Relaxed structures: Mo3Al8

In Mo3Al8, one Mo atom in 9 (11-fold site) was replaced by V or W. All runs used one cell of 33 atoms, in which the atoms and the lattice relaxed.

Mo3Al8 (C2/m), relaxed in r2SCAN:
{"group": "C2/m", "cell": {"a": 9.174, "b": 3.633, "c": 10.025, "beta": 100.89}, "sites": [["Al", "4i", 0.0395, 0.5, 0.8205], ["Al", "4i", 0.1319, 0.5, 0.4582], ["Al", "4i", 0.1865, 0, 0.2778], ["Al", "4i", 0.2278, 0.5, 0.0902], ["Mo", "2a", 0, 0, 0], ["Mo", "4i", 0.0946, 0, 0.6595]]}

Mo3Al8 (C2/m), relaxed in PBEsol:
{"group": "C2/m", "cell": {"a": 9.164, "b": 3.626, "c": 10.004, "beta": 100.84}, "sites": [["Al", "4i", 0.0398, 0.5, 0.8208], ["Al", "4i", 0.1316, 0.5, 0.4583], ["Al", "4i", 0.1866, 0, 0.2778], ["Al", "4i", 0.2277, 0.5, 0.0902], ["Mo", "2a", 0, 0, 0], ["Mo", "4i", 0.0944, 0, 0.6591]]}

Mo3Al8 (C2/m), relaxed in r2SCAN+SOC:
{"group": "C2/m", "cell": {"a": 9.174, "b": 3.633, "c": 10.026, "beta": 100.9}, "sites": [["Al", "4i", 0.0395, 0.5, 0.8205], ["Al", "4i", 0.1319, 0.5, 0.4583], ["Al", "4i", 0.1866, 0, 0.2777], ["Al", "4i", 0.2278, 0.5, 0.0902], ["Mo", "2a", 0, 0, 0], ["Mo", "4i", 0.0946, 0, 0.6596]]}

Mo3Al8 (C2/m), relaxed in HSE06:
{"group": "C2/m", "cell": {"a": 9.17, "b": 3.615, "c": 10.025, "beta": 100.67}, "sites": [["Al", "4i", 0.0396, 0.5, 0.8209], ["Al", "4i", 0.1308, 0.5, 0.4587], ["Al", "4i", 0.1873, 0, 0.2788], ["Al", "4i", 0.2278, 0.5, 0.0903], ["Mo", "2a", 0, 0, 0], ["Mo", "4i", 0.0946, 0, 0.6606]]}

V substituting for Mo (11-fold site) in Mo3Al8 (C2/m), 1 in 9, relaxed in r2SCAN:
33
Lattice="-4.5813 -5.473 0.0103 -4.5813 5.473 0.0103 1.9143 0 -9.7854" pbc="T T T"
Mo -2.666 -1.831 -9.772
Mo 1.909 0 -9.767
Mo -2.666 1.831 -9.772
Al -5.337 -1.819 -8.89
Al -0.749 0 -8.896
Al -5.337 1.819 -8.89
Al -3.38 -3.649 -8.011
Al -3.372 0 -8.021
Al -3.38 3.649 -8.011
Al -1.481 -1.827 -7.072
Al -1.481 1.827 -7.072
Al -6.059 0 -7.039
Mo -4.175 -1.824 -6.429
Mo 0.407 0 -6.407
Mo -4.175 1.824 -6.429
Al -2.329 -3.625 -5.284
Al -2.327 0 -5.288
Al -2.329 3.625 -5.284
Al -4.898 -3.635 -4.453
Al -4.909 0 -4.46
Al -4.898 3.635 -4.453
V -7.642 0 -3.375
Mo -3.067 -1.811 -3.333
Mo -3.067 1.811 -3.333
Al -5.783 -1.813 -2.704
Al -1.18 0 -2.702
Al -5.783 1.813 -2.704
Al -3.871 -3.672 -1.781
Al -3.871 3.672 -1.781
Al -3.892 0 -1.747
Al -1.917 -1.827 -0.878
Al -6.52 0 -0.891
Al -1.917 1.827 -0.878

V substituting for Mo (11-fold site) in Mo3Al8 (C2/m), 1 in 9, relaxed in PBEsol:
33
Lattice="-4.5775 -5.4572 0.0072 -4.5775 5.4572 0.0072 1.9061 0 -9.7751" pbc="T T T"
Mo -2.671 -1.826 -9.765
Mo 1.902 0 -9.757
Mo -2.671 1.826 -9.765
Al -5.338 -1.816 -8.885
Al -0.755 0 -8.888
Al -5.338 1.816 -8.885
Al -3.38 -3.639 -8.009
Al -3.375 0 -8.019
Al -3.38 3.639 -8.009
Al -1.483 -1.822 -7.063
Al -1.483 1.822 -7.063
Al -6.058 0 -7.041
Mo -4.173 -1.82 -6.424
Mo 0.405 0 -6.407
Mo -4.173 1.82 -6.424
Al -2.334 -3.625 -5.278
Al -2.332 0 -5.286
Al -2.334 3.625 -5.278
Al -4.896 -3.632 -4.455
Al -4.906 0 -4.463
Al -4.896 3.632 -4.455
V -7.646 0 -3.364
Mo -3.07 -1.807 -3.337
Mo -3.07 1.807 -3.337
Al -5.782 -1.806 -2.707
Al -1.179 0 -2.701
Al -5.782 1.806 -2.707
Al -3.873 -3.66 -1.777
Al -3.873 3.66 -1.777
Al -3.885 0 -1.744
Al -1.916 -1.822 -0.879
Al -6.514 0 -0.894
Al -1.916 1.822 -0.879

V substituting for Mo (11-fold site) in Mo3Al8 (C2/m), 1 in 9, relaxed in r2SCAN+SOC:
33
Lattice="-4.5806 -5.4745 0.0105 -4.5806 5.4745 0.0105 1.9145 0 -9.783" pbc="T T T"
Mo -2.666 -1.832 -9.769
Mo 1.909 0 -9.764
Mo -2.666 1.832 -9.769
Al -5.336 -1.82 -8.887
Al -0.748 0 -8.894
Al -5.336 1.82 -8.887
Al -3.38 -3.651 -8.008
Al -3.371 0 -8.019
Al -3.38 3.651 -8.008
Al -1.48 -1.827 -7.071
Al -1.48 1.827 -7.071
Al -6.057 0 -7.035
Mo -4.174 -1.825 -6.428
Mo 0.408 0 -6.403
Mo -4.174 1.825 -6.428
Al -2.328 -3.623 -5.282
Al -2.327 0 -5.287
Al -2.328 3.623 -5.282
Al -4.897 -3.633 -4.452
Al -4.907 0 -4.458
Al -4.897 3.633 -4.452
V -7.641 0 -3.378
Mo -3.066 -1.811 -3.332
Mo -3.066 1.811 -3.332
Al -5.782 -1.813 -2.702
Al -1.181 0 -2.702
Al -5.782 1.813 -2.702
Al -3.87 -3.674 -1.781
Al -3.87 3.674 -1.781
Al -3.892 0 -1.746
Al -1.917 -1.827 -0.878
Al -6.519 0 -0.89
Al -1.917 1.827 -0.878

V substituting for Mo (11-fold site) in Mo3Al8 (C2/m), 1 in 9, relaxed in HSE06:
33
Lattice="-4.5807 -5.4432 0.0027 -4.5807 5.4432 0.0027 1.8979 0 -9.7927" pbc="T T T"
Mo -2.683 -1.82 -9.786
Mo 1.89 0 -9.771
Mo -2.683 1.82 -9.786
Al -5.355 -1.808 -8.905
Al -0.764 0 -8.908
Al -5.355 1.808 -8.905
Al -3.396 -3.63 -8.028
Al -3.386 0 -8.038
Al -3.396 3.63 -8.028
Al -1.49 -1.815 -7.076
Al -1.49 1.815 -7.076
Al -6.066 0 -7.039
Mo -4.186 -1.815 -6.455
Mo -4.186 1.815 -6.455
Mo 0.397 0 -6.419
Al -2.349 -3.59 -5.293
Al -2.345 0 -5.292
Al -2.349 3.59 -5.293
Al -4.892 -3.609 -4.469
Al -4.896 0 -4.475
Al -4.892 3.609 -4.469
V -7.641 0 -3.396
Mo -3.071 -1.801 -3.328
Mo -3.071 1.801 -3.328
Al -5.789 -1.801 -2.728
Al -1.196 0 -2.713
Al -5.789 1.801 -2.728
Al -3.872 -3.657 -1.79
Al -3.898 0 -1.752
Al -3.872 3.657 -1.79
Al -1.918 -1.82 -0.882
Al -6.518 0 -0.899
Al -1.918 1.82 -0.882

W substituting for Mo (11-fold site) in Mo3Al8 (C2/m), 1 in 9, relaxed in r2SCAN:
33
Lattice="-4.5831 -5.4547 0.0002 -4.5831 5.4547 0.0002 1.8936 0 -9.8429" pbc="T T T"
Mo -2.691 -1.818 -9.842
Mo 1.894 0 -9.84
Mo -2.691 1.818 -9.842
Al -5.355 -1.818 -8.956
Al -0.772 0 -8.954
Al -5.355 1.818 -8.956
Al -3.391 -3.636 -8.074
Al -3.391 0 -8.075
Al -3.391 3.636 -8.074
Al -1.505 -1.816 -7.11
Al -6.088 0 -7.113
Al -1.505 1.816 -7.11
Mo -4.203 -1.819 -6.491
Mo 0.384 0 -6.49
Mo -4.203 1.819 -6.491
Al -2.346 -3.632 -5.335
Al -2.351 0 -5.332
Al -2.346 3.632 -5.335
Al -4.924 -3.639 -4.508
Al -4.932 0 -4.51
Al -4.924 3.639 -4.508
Mo -3.072 -1.815 -3.351
W -7.652 0 -3.363
Mo -3.072 1.815 -3.351
Al -5.768 -1.82 -2.734
Al -1.179 0 -2.735
Al -5.768 1.82 -2.734
Al -3.883 -3.631 -1.762
Al -3.877 0 -1.763
Al -3.883 3.631 -1.762
Al -1.918 -1.816 -0.887
Al -6.502 0 -0.892
Al -1.918 1.816 -0.887

W substituting for Mo (11-fold site) in Mo3Al8 (C2/m), 1 in 9, relaxed in PBEsol:
33
Lattice="-4.5786 -5.4442 -0.0024 -4.5786 5.4442 -0.0024 1.8861 0 -9.8254" pbc="T T T"
Mo -2.694 -1.814 -9.826
Mo -7.271 0 -9.827
Mo -2.694 1.814 -9.826
Al -5.355 -1.815 -8.944
Al -0.777 0 -8.939
Al -5.355 1.815 -8.944
Al -3.394 -3.629 -8.066
Al -3.394 0 -8.065
Al -3.394 3.629 -8.066
Al -1.507 -1.813 -7.099
Al -6.086 0 -7.104
Al -1.507 1.813 -7.099
Mo -4.201 -1.815 -6.479
Mo 0.381 0 -6.475
Mo -4.201 1.815 -6.479
Al -2.349 -3.625 -5.327
Al -2.354 0 -5.323
Al -2.349 3.625 -5.327
Al -4.919 -3.631 -4.505
Al -4.927 0 -4.507
Al -4.919 3.631 -4.505
Mo -3.073 -1.811 -3.351
W -7.648 0 -3.366
Mo -3.073 1.811 -3.351
Al -5.763 -1.817 -2.732
Al -1.181 0 -2.731
Al -5.763 1.817 -2.732
Al -3.878 -3.623 -1.759
Al -3.874 0 -1.76
Al -3.878 3.623 -1.759
Al -1.915 -1.812 -0.887
Al -6.495 0 -0.894
Al -1.915 1.812 -0.887

W substituting for Mo (11-fold site) in Mo3Al8 (C2/m), 1 in 9, relaxed in r2SCAN+SOC:
33
Lattice="-4.5825 -5.4547 0.0006 -4.5825 5.4547 0.0006 1.8941 0 -9.8434" pbc="T T T"
Mo -2.69 -1.817 -9.842
Mo 1.894 0 -9.84
Mo -2.69 1.817 -9.842
Al -5.354 -1.818 -8.956
Al -0.771 0 -8.954
Al -5.354 1.818 -8.956
Al -3.39 -3.636 -8.075
Al -3.39 0 -8.074
Al -3.39 3.636 -8.075
Al -1.504 -1.816 -7.11
Al -6.086 0 -7.113
Al -1.504 1.816 -7.11
Mo -4.202 -1.819 -6.491
Mo 0.384 0 -6.49
Mo -4.202 1.819 -6.491
Al -2.345 -3.632 -5.335
Al -2.35 0 -5.332
Al -2.345 3.632 -5.335
Al -4.922 -3.639 -4.508
Al -4.931 0 -4.51
Al -4.922 3.639 -4.508
Mo -3.071 -1.814 -3.351
W -7.651 0 -3.362
Mo -3.071 1.814 -3.351
Al -5.767 -1.82 -2.733
Al -1.179 0 -2.734
Al -5.767 1.82 -2.733
Al -3.882 -3.631 -1.762
Al -3.877 0 -1.763
Al -3.882 3.631 -1.762
Al -1.917 -1.816 -0.887
Al -6.501 0 -0.892
Al -1.917 1.816 -0.887

W substituting for Mo (11-fold site) in Mo3Al8 (C2/m), 1 in 9, relaxed in HSE06:
33
Lattice="-4.5824 -5.4259 -0.008 -4.5824 5.4259 -0.008 1.8758 0 -9.8518" pbc="T T T"
Mo -2.707 -1.807 -9.858
Mo -2.707 1.807 -9.858
Mo 1.876 0 -9.849
Al -5.37 -1.809 -8.976
Al -0.788 0 -8.966
Al -5.37 1.809 -8.976
Al -3.405 -3.617 -8.094
Al -3.405 0 -8.093
Al -3.405 3.617 -8.094
Al -1.513 -1.806 -7.111
Al -6.096 0 -7.123
Al -1.513 1.806 -7.111
Mo -4.212 -1.809 -6.517
Mo 0.374 0 -6.509
Mo -4.212 1.809 -6.517
Al -2.365 -3.613 -5.343
Al -2.371 0 -5.339
Al -2.365 3.613 -5.343
Al -4.921 -3.62 -4.528
Al -4.93 0 -4.529
Al -4.921 3.62 -4.528
Mo -3.08 -1.806 -3.351
W -7.658 0 -3.37
Mo -3.08 1.806 -3.351
Al -5.775 -1.812 -2.757
Al -1.189 0 -2.751
Al -5.775 1.812 -2.757
Al -3.885 -3.61 -1.766
Al -3.881 0 -1.771
Al -3.885 3.61 -1.766
Al -1.918 -1.806 -0.892
Al -6.501 0 -0.905
Al -1.918 1.806 -0.892
